Relaxed structures: Cr2HF

Hydrostatic pressure was applied to Cr2HF. The atoms and the lattice relaxed at each pressure.

Cr2HF (P-4m2), spin-polarized, not the ground state, relaxed in PBEsol (CP2K):
{"group": "P-4m2", "cell": {"a": 2.809, "c": 5.221}, "sites": [["Cr", "2g", 0, 0.5, 0.6881], ["F", "1a", 0, 0, 0], ["H", "1d", 0, 0, 0.5]]}

Cr2HF (P-4m2), at 1.5 GPa, spin-polarized, not the ground state, relaxed in PBE (GPAW):
{"group": "P-4m2", "cell": {"a": 2.819, "c": 5.244}, "sites": [["Cr", "2g", 0, 0.5, 0.6861], ["F", "1a", 0, 0, 0], ["H", "1d", 0, 0, 0.5]]}

Cr2HF (P-4m2), at 1.5 GPa, spin-polarized, not the ground state, relaxed in PBEsol (CP2K):
{"group": "P-4m2", "cell": {"a": 2.773, "c": 5.218}, "sites": [["Cr", "2g", 0, 0.5, 0.6879], ["F", "1a", 0, 0, 0], ["H", "1d", 0, 0, 0.5]]}

Cr2HF (P-4m2), at 3 GPa, spin-polarized, not the ground state, relaxed in PBE (GPAW):
{"group": "P-4m2", "cell": {"a": 2.701, "c": 5.333}, "sites": [["Cr", "2g", 0, 0.5, 0.6872], ["F", "1a", 0, 0, 0], ["H", "1d", 0, 0, 0.5]]}

Cr2HF (P-4m2), at 3 GPa, spin-polarized, not the ground state, relaxed in PBEsol (CP2K) (doubtful):
{"group": "P-4m2", "cell": {"a": 2.753, "c": 5.209}, "sites": [["Cr", "2g", 0, 0.5, 0.6881], ["F", "1a", 0, 0, 0], ["H", "1d", 0, 0, 0.5]]}

Cr2HF (P-4m2), at 6 GPa, spin-polarized, not the ground state, relaxed in PBE (GPAW):
{"group": "P-4m2", "cell": {"a": 2.669, "c": 5.326}, "sites": [["Cr", "2g", 0, 0.5, 0.6881], ["F", "1a", 0, 0, 0], ["H", "1d", 0, 0, 0.5]]}

Cr2HF (P-4m2), at 6 GPa, spin-polarized, not the ground state, relaxed in PBEsol (CP2K):
{"group": "P-4m2", "cell": {"a": 2.624, "c": 5.295}, "sites": [["Cr", "2g", 0, 0.5, 0.6899], ["F", "1a", 0, 0, 0], ["H", "1d", 0, 0, 0.5]]}
